Crystal record: BaSnPCl (R3m)

BaSnPCl was derived from PbSnPCl (R3m; itself made from PbSnS2 by substitution) by replacing Pb by Ba.

Quantum ESPRESSO relaxed the cell in PBEsol, with GBRV 1.5 ultrasoft PBEsol pseudopotentials, cutoffs of 60 Ry for the orbitals and 480 Ry for the density, and Gaussian smearing of 0.1 eV. That geometry also served for revTPSS (VASP). A copy was also relaxed with the machine-learned potential PET-OMat-S.

Computing times, on virtual CPUs of a shared server
Method | k-points | One run
PBEsol (Quantum ESPRESSO) | 10×10×10 | 95 s on 8 CPUs
revTPSS (VASP) | 10×10×10 | not given
PET-OMat-S | n/a | under 1 s on 1 CPU
One run is the wall time to compute the 4-atom cell from scratch, at fixed geometry with those k-points, plus any analysis of its bands, orbitals and charges, which differs between methods.

The formation energy's elemental references include orthorhombic P.

The crystal is trigonal (R3m). Its primitive cell in JSON:
{"lattice_angstrom": [[-2.1196, -3.6712, 0.0], [-2.1196, 3.6712, 0.0], [2.1196, -1.2237, -7.9165]], "species": ["P", "Cl", "Sn", "Ba"], "fractional": [[0.7551, 0.5102, 0.2653], [0.2629, 0.5259, 0.7888], [0.4775, 0.955, 0.4325], [0.0045, 0.0089, 0.0134]]}

Property | Method and value
Band gap (eV) | PBEsol gives 1.08, revTPSS gives 1.08
Formation energy (eV/atom) | PBEsol gives −1.174, PET-OMat-S gives −1.222
Volume per atom (Å³) | PBEsol gives 30.80, PET-OMat-S gives 34.21
Bulk modulus (GPa) | PET-OMat-S gives 11
Harmonic-mean electron mass (m_e) | revTPSS gives 0.489

In PBEsol the gap is nearly direct. Local-orbital PBEsol in the program CP2K disagrees on the harmonic-mean electron mass, giving 0.337 m_e. Local-orbital RPBE in the program SIESTA has no result, as its relaxation didn't settle in 14 steps.

At 0 K, local-orbital PBEsol in the program CP2K finds no imaginary vibration at the zone centre.